Computed properties of YThP4 (Pmn21)

This crystal was built from ThP2 (Pnma) by replacing 50% of the Th by Y in an ordered pattern.

The geometry is from PBEsol (420 eV cutoff) under symmetry constraints. Values from the machine-learned potential PET-OMat-S and r2SCAN follow a separate relaxation.

Computing times, on virtual CPUs of a shared Intel Xeon (Granite Rapids) server
Method | k-points | One run
PBEsol | 4×8×3 | 1.7 min on 1 CPU
r2SCAN | 4×8×3 | 1.7 min on 1 CPU
PET-OMat-S | n/a | under 1 s on 1 CPU
One run is the wall time to compute the 12-atom cell from scratch, at fixed geometry with those k-points, plus any analysis of its bands, orbitals and charges, which differs between methods.

A machine-learned potential finds that this structure, once disturbed, distorts and gains at least 47 meV per atom. The formation energy's elemental references include orthorhombic P. The density of states is a broadened average over interpolated bands, and can be 20% or more from the value at the Fermi level itself.

The crystal is orthorhombic (Pmn21). Its primitive cell in fractional coordinates:
a, b, c = 6.723, 3.708, 9.471 Å; α, β, γ = 90°, 90°, 90°
P 0.4116 0.25 0.4565
P 0.8862 0.25 0.0449
P 0.6138 0.75 0.5449
P 0.0884 0.75 0.9565
P 0.3711 0.25 0.8419
P 0.8582 0.25 0.6576
P 0.6418 0.75 0.1576
P 0.1289 0.75 0.3419
Y 0.8083 0.25 0.3508
Y 0.6917 0.75 0.8508
Th 0.305 0.25 0.1483
Th 0.195 0.75 0.6483

Property | PBEsol | PET-OMat-S | r2SCAN
Formation energy (eV/atom) | −1.061 | −1.012 | −1.116
Volume per atom (Å³) | 19.68 | 20.44 | 20.61
Density of states within 0.4 eV of E_F (states/eV per atom) | 0.43 | n/a | 0.43

It has no band gap in PBEsol.

At 0 K, PET-OMat-S finds a vibration that is very soft or unstable.